Relaxed structures from a DFT study of As on Ga's site in Ga2O3 (C2/m); octahedral Ga site, neutral

They can include metastable forms, forms that only their symmetry keeps from distorting, and reference structures, such as a clean host or a free molecule. Many lattices were held, and may come from another functional.

A supercell with the defect (1 As, 35 Ga and 54 O atoms), relaxed in r2SCAN:
90
Lattice="0 9.1397 0 7.5287 4.5699 -5.651 -10.8849 0 -5.6579" pbc="T T T"
O -3.676 6.104 -9.915
O -3.67 9.139 -9.896
O -3.676 12.175 -9.915
Ga -2.697 4.57 -9.653
Ga -2.668 7.619 -9.639
Ga -2.667 10.66 -9.639
O -5.934 4.57 -9.093
O 0.253 6.091 -9.067
O -5.933 7.62 -9.105
O 0.25 9.139 -9.116
O -5.931 10.661 -9.104
O 0.251 12.188 -9.068
O -2.152 4.57 -7.888
O -2.182 7.623 -7.864
O -2.179 10.656 -7.864
Ga -5.444 4.57 -7.322
Ga 0.717 6.1 -7.268
Ga -5.44 7.595 -7.339
Ga 0.689 9.139 -7.332
Ga -5.44 10.687 -7.338
Ga 0.717 12.179 -7.269
O -4.422 3.06 -7.048
O 1.708 4.57 -7.03
O -4.422 6.082 -7.048
O 1.701 7.626 -7.032
O -4.487 9.141 -6.974
O 1.701 10.653 -7.033
Ga -8.69 1.531 -6.709
Ga -2.525 3.052 -6.72
Ga -8.712 4.57 -6.703
Ga 3.619 4.569 -6.69
Ga -2.525 6.087 -6.72
Ga -8.69 7.608 -6.71
Ga 3.608 7.627 -6.681
Ga -2.549 9.139 -6.701
Ga 3.608 10.651 -6.681
O -6.809 1.742 -6.118
O -6.809 7.396 -6.118
O -0.646 3.047 -6.009
O -6.789 4.569 -6.025
O 5.492 4.57 -5.991
O -0.645 6.092 -6.009
O 5.487 7.622 -5.993
O -0.643 9.139 -6.02
O 5.487 10.657 -5.994
O -8.95 9.14 -5.351
O -8.863 3.058 -5.284
O -2.703 4.57 -5.306
O -8.864 6.081 -5.285
O 3.419 6.091 -5.288
O -2.688 7.611 -5.309
O 3.426 9.14 -5.293
O -2.688 10.667 -5.309
O 3.42 12.189 -5.288
Ga -6.936 3.072 -4.662
Ga -6.936 6.067 -4.662
Ga -0.834 4.57 -4.597
Ga 5.306 6.095 -4.595
Ga -0.809 7.622 -4.61
Ga 5.32 9.14 -4.6
Ga -0.808 10.657 -4.61
Ga 5.306 12.185 -4.596
As -6.876 9.14 -4.538
O -5.021 3.034 -4.268
O 1.072 4.569 -4.309
O -5.021 6.103 -4.268
O 1.094 7.622 -4.287
O 1.095 10.656 -4.288
O -4.92 9.139 -4.118
Ga 2.072 3.053 -3.991
Ga -4.038 4.569 -3.986
Ga 2.072 6.086 -3.991
Ga -3.958 7.581 -3.95
Ga 2.097 9.139 -3.975
Ga -3.958 1.557 -3.95
O -1.19 3.041 -3.45
O -1.19 6.099 -3.45
O -1.186 9.14 -3.447
O -3.528 1.541 -2.17
O 2.489 3.066 -2.217
O -3.56 4.568 -2.208
O 2.489 6.072 -2.217
O -3.527 7.596 -2.17
O 2.575 9.139 -2.203
Ga -0.723 3.044 -1.669
Ga -0.722 6.095 -1.669
Ga -0.708 9.14 -1.664
O 0.277 1.528 -1.391
O 0.257 4.57 -1.362
O 0.278 7.612 -1.392

A supercell with the defect (1 As, 63 Ga and 96 O atoms), relaxed in r2SCAN:
160
Lattice="0 -12.1863 0 10.8849 0 5.6579 -2.7817 -6.0931 11.3065" pbc="T T T"
O -0.315 -10.647 1.394
O -0.303 -7.61 1.395
O -0.303 -4.576 1.396
O -0.315 -1.539 1.394
Ga 0.661 -12.186 1.653
Ga 0.696 -9.133 1.67
Ga 0.703 -6.093 1.668
Ga 0.696 -3.054 1.669
O 3.621 -10.678 2.241
O 3.593 -7.624 2.194
O 3.593 -4.564 2.194
O 3.622 -1.509 2.241
O 1.177 -12.186 3.429
O 1.186 -9.144 3.443
O 1.189 -6.093 3.442
O 1.186 -3.042 3.443
Ga 4.074 -10.657 4.046
Ga 4.049 -7.617 3.974
Ga 4.049 -4.571 3.974
Ga 4.073 -1.53 4.046
O 5.063 -12.187 4.301
O 5.058 -9.131 4.28
O 5.043 -6.094 4.272
O 5.058 -3.056 4.28
Ga 0.817 -13.706 4.597
Ga 6.98 -12.187 4.624
Ga 0.817 -10.666 4.597
Ga 6.968 -9.125 4.633
Ga 0.824 -7.617 4.601
Ga 6.953 -6.093 4.614
Ga 0.824 -4.568 4.601
Ga 6.967 -3.061 4.633
O 2.707 -13.704 5.306
O 8.856 -12.186 5.317
O 2.707 -10.668 5.306
O 8.85 -9.127 5.318
O 2.716 -7.621 5.285
O 8.836 -6.093 5.313
O 2.715 -4.565 5.285
O 8.85 -3.059 5.318
O 0.649 -12.186 6.006
O 6.787 -10.663 6.026
O 0.65 -9.142 6.004
O 6.782 -7.614 6.018
O 0.659 -6.093 6.003
O 6.782 -4.572 6.018
O 0.65 -3.043 6.004
O 6.787 -1.523 6.026
Ga 2.531 -12.186 6.718
Ga 8.67 -10.658 6.717
Ga 2.538 -9.141 6.7
Ga 8.677 -7.612 6.715
Ga 2.55 -6.093 6.683
Ga 8.677 -4.575 6.714
Ga 2.538 -3.045 6.7
Ga 8.671 -1.53 6.717
O -1.696 -13.704 7.008
O 4.448 -12.186 7.04
O -1.695 -10.669 7.008
O 4.454 -9.146 7.027
O -1.675 -7.608 7.02
O 4.454 -6.093 7.035
O -1.675 -4.579 7.02
O 4.454 -3.039 7.027
Ga -0.7 -15.226 7.303
Ga 5.452 -13.705 7.336
Ga -0.697 -12.187 7.313
Ga 5.452 -10.666 7.335
Ga -0.7 -9.147 7.303
Ga 5.445 -7.619 7.324
Ga -0.667 -6.093 7.326
Ga 5.444 -4.566 7.325
O 2.201 -7.614 7.844
O 2.201 -4.572 7.844
O 2.178 -13.712 7.866
O 8.319 -12.187 7.872
O 2.178 -10.66 7.866
O 8.305 -9.132 7.874
O 8.31 -6.093 7.874
O 8.305 -3.055 7.874
O -0.28 -15.209 9.08
O 5.94 -13.705 9.104
O -0.241 -12.187 9.09
O 5.94 -10.667 9.104
O -0.28 -9.165 9.08
O 5.901 -7.608 9.104
O -0.189 -6.093 9.101
O 5.901 -4.577 9.104
Ga 2.661 -13.707 9.641
Ga 8.788 -12.186 9.647
Ga 2.661 -10.664 9.641
Ga 8.798 -9.139 9.643
Ga 2.666 -7.641 9.62
Ga 8.798 -6.093 9.646
Ga 2.666 -4.544 9.62
Ga 8.798 -3.047 9.643
O 3.68 -15.216 9.916
O 9.793 -13.708 9.927
O 3.663 -12.186 9.923
O 9.793 -10.664 9.927
O 3.68 -9.155 9.916
O 9.798 -7.616 9.93
O 9.798 -4.569 9.93
O 3.609 -6.093 9.995
Ga -0.578 -16.746 10.252
Ga 5.577 -15.228 10.259
Ga -0.595 -13.705 10.252
Ga 5.569 -12.186 10.265
Ga -0.595 -10.668 10.252
Ga 5.578 -9.143 10.259
Ga -0.579 -7.627 10.251
Ga 5.549 -6.093 10.268
O 1.299 -16.517 10.839
O 1.299 -7.855 10.839
O 1.316 -13.67 10.939
O 1.316 -10.703 10.939
O 7.457 -6.093 10.95
O 7.462 -15.235 10.952
O 7.454 -12.186 10.956
O 7.463 -9.137 10.952
O -0.845 -6.093 11.611
O -0.753 -15.216 11.677
O 5.399 -13.709 11.667
O -0.751 -12.186 11.661
O 5.4 -10.664 11.667
O -0.753 -9.157 11.676
O 5.413 -7.621 11.661
O 5.413 -4.565 11.661
Ga 1.171 -15.197 12.297
Ga 1.153 -12.187 12.336
Ga 1.171 -9.177 12.296
Ga 7.282 -13.708 12.359
Ga 7.282 -10.665 12.359
Ga 7.305 -7.612 12.352
As 1.239 -6.094 12.431
Ga 7.305 -4.575 12.352
O 3.082 -15.241 12.699
O 3.069 -12.187 12.687
O 3.082 -9.133 12.699
O 3.182 -6.094 12.864
Ga 4.144 -16.719 13.02
Ga 4.066 -13.705 12.983
Ga 4.067 -10.669 12.983
Ga 4.144 -7.656 13.02
O 6.925 -15.237 13.513
O 6.92 -12.187 13.519
O 6.925 -9.137 13.513
O 6.926 -6.094 13.517
O 4.575 -16.735 14.799
O 4.538 -13.705 14.761
O 4.538 -10.667 14.761
O 4.576 -7.638 14.799
Ga 7.391 -15.232 15.295
Ga 7.38 -12.187 15.298
Ga 7.391 -9.142 15.295
Ga 7.403 -6.093 15.299
O 8.39 -16.75 15.572
O 8.375 -13.704 15.594
O 8.375 -10.669 15.594
O 8.389 -7.623 15.572

A supercell with the defect (1 As, 35 Ga and 54 O atoms), relaxed in HSE06:
90
Lattice="0 9.1259 0 7.529 4.563 -5.6313 -10.8985 0 -5.6559" pbc="T T T"
O -3.683 6.095 -9.902
O -3.674 9.125 -9.885
O -3.682 12.156 -9.902
Ga -2.711 4.563 -9.644
Ga -2.682 7.608 -9.625
Ga -2.682 10.643 -9.625
O -5.923 4.563 -9.076
O -5.919 7.609 -9.087
O 0.27 9.126 -9.098
O -5.917 10.644 -9.087
O 0.282 6.06 -9.044
O 0.28 12.192 -9.044
O -2.178 4.563 -7.88
O -2.206 7.612 -7.853
O -2.204 10.64 -7.853
Ga -5.439 4.563 -7.31
Ga -5.44 7.582 -7.323
Ga 0.695 9.126 -7.316
Ga -5.441 10.672 -7.323
Ga 0.726 6.088 -7.242
Ga 0.725 12.164 -7.243
O -4.427 3.055 -7.033
O 1.708 4.563 -6.999
O -4.427 6.072 -7.033
O 1.697 7.614 -7.013
O -4.497 9.127 -6.958
O 1.697 10.639 -7.014
Ga -8.697 1.526 -6.704
Ga -2.529 3.049 -6.713
Ga -8.722 4.563 -6.702
Ga 3.622 4.562 -6.672
Ga -2.53 6.077 -6.713
Ga -8.696 7.6 -6.704
Ga 3.609 7.616 -6.665
Ga -2.554 9.126 -6.691
Ga 3.609 10.635 -6.666
O -6.818 1.755 -6.127
O -6.817 7.37 -6.126
O -0.65 3.042 -6.007
O -6.794 4.563 -6.031
O 5.494 4.563 -5.983
O -0.649 6.083 -6.007
O 5.487 7.611 -5.985
O -0.646 9.126 -6.019
O 5.487 10.641 -5.986
O -8.867 3.054 -5.269
O -2.703 4.563 -5.288
O -8.868 6.071 -5.27
O 3.424 6.082 -5.262
O -2.689 7.602 -5.289
O -8.961 9.126 -5.345
O 3.429 9.126 -5.271
O -2.689 10.649 -5.288
O 3.424 12.169 -5.262
Ga -6.937 3.069 -4.669
Ga -6.937 6.057 -4.67
Ga -0.835 4.563 -4.583
Ga 5.312 6.087 -4.577
Ga -0.808 7.611 -4.597
Ga 5.326 9.126 -4.582
Ga -0.808 10.641 -4.597
Ga 5.313 12.165 -4.577
As -6.867 9.126 -4.525
O -5.02 3.029 -4.268
O 1.074 4.563 -4.302
O -5.02 6.095 -4.268
O 1.097 7.61 -4.284
O 1.097 10.641 -4.284
O -4.929 9.125 -4.11
Ga 2.066 3.049 -3.984
Ga -4.048 4.562 -3.985
Ga 2.066 6.077 -3.984
Ga 2.09 9.126 -3.971
Ga -3.969 1.554 -3.947
Ga -3.969 7.57 -3.948
O -1.171 3.036 -3.44
O -1.171 6.09 -3.44
O -1.164 9.126 -3.437
O -3.548 1.539 -2.172
O 2.47 3.062 -2.214
O -3.581 4.562 -2.212
O 2.47 6.064 -2.214
O -3.548 7.586 -2.172
O 2.561 9.126 -2.205
Ga -0.711 3.04 -1.662
Ga -0.711 6.087 -1.662
Ga -0.695 9.126 -1.656
O 0.279 1.526 -1.385
O 0.258 4.563 -1.355
O 0.279 7.6 -1.385

A supercell with the defect (1 As, 35 Ga and 54 O atoms), relaxed in PBEsol:
90
Lattice="0 9.148 0 7.5225 4.574 -5.6366 -10.8866 0 -5.6577" pbc="T T T"
O -3.672 6.109 -9.906
O -3.665 9.148 -9.891
O -3.671 12.186 -9.906
Ga -2.701 4.574 -9.632
Ga -2.666 7.626 -9.627
Ga -2.666 10.669 -9.627
O -5.935 4.575 -9.084
O -5.94 7.627 -9.093
O 0.235 9.149 -9.097
O -5.938 10.672 -9.093
O 0.204 6.138 -9.047
O 0.202 12.159 -9.048
O -2.152 4.573 -7.872
O -2.182 7.63 -7.854
O -2.179 10.665 -7.854
Ga -5.438 4.575 -7.315
Ga 0.714 6.11 -7.269
Ga -5.434 7.605 -7.331
Ga 0.697 9.149 -7.319
Ga -5.435 10.693 -7.331
Ga 0.714 12.187 -7.27
O -4.427 3.06 -7.036
O 1.701 4.574 -7.037
O -4.427 6.09 -7.036
O 1.702 7.633 -7.016
O -4.484 9.15 -6.977
O 1.703 10.665 -7.017
Ga -8.692 1.538 -6.717
Ga -2.524 3.053 -6.711
Ga -8.705 4.573 -6.704
Ga 3.613 4.573 -6.685
Ga -2.524 6.094 -6.711
Ga -8.692 7.609 -6.717
Ga 3.609 7.632 -6.674
Ga -2.547 9.148 -6.696
Ga 3.61 10.662 -6.674
O -6.804 1.695 -6.089
O -6.803 7.45 -6.089
O -0.642 3.051 -5.998
O -6.783 4.574 -6.017
O 5.493 4.574 -5.979
O -0.64 6.096 -5.998
O 5.489 7.628 -5.979
O -0.639 9.147 -6.01
O 5.489 10.667 -5.98
O -8.86 3.061 -5.295
O -2.703 4.574 -5.3
O -8.86 6.088 -5.296
O 3.422 6.095 -5.28
O -2.684 7.615 -5.306
O -8.931 9.149 -5.34
O 3.429 9.149 -5.281
O -2.685 10.68 -5.306
O 3.422 12.202 -5.28
Ga -6.935 3.075 -4.642
Ga -0.83 4.574 -4.59
Ga -6.935 6.074 -4.643
Ga 5.309 6.101 -4.583
Ga -0.805 7.628 -4.602
As -6.911 9.149 -4.563
Ga 5.323 9.149 -4.585
Ga -0.805 10.669 -4.602
Ga 5.309 12.197 -4.583
O -5.017 3.037 -4.263
O 1.08 4.573 -4.299
O -5.017 6.109 -4.262
O 1.099 7.628 -4.273
O 1.099 10.666 -4.273
O -4.911 9.147 -4.152
Ga -3.962 1.552 -3.951
Ga 2.074 3.055 -3.985
Ga -4.038 4.573 -3.981
Ga 2.074 6.091 -3.985
Ga -3.962 7.594 -3.951
Ga 2.097 9.147 -3.969
O -1.193 3.045 -3.445
O -1.192 6.105 -3.446
O -1.188 9.149 -3.445
O -3.516 1.541 -2.173
O 2.518 3.067 -2.214
O -3.546 4.573 -2.207
O 2.518 6.079 -2.214
O -3.516 7.605 -2.174
O 2.58 9.147 -2.196
Ga -0.715 3.049 -1.669
Ga -0.714 6.1 -1.669
Ga -0.703 9.148 -1.666
O 0.281 1.529 -1.389
O 0.267 4.574 -1.371
O 0.282 7.62 -1.39
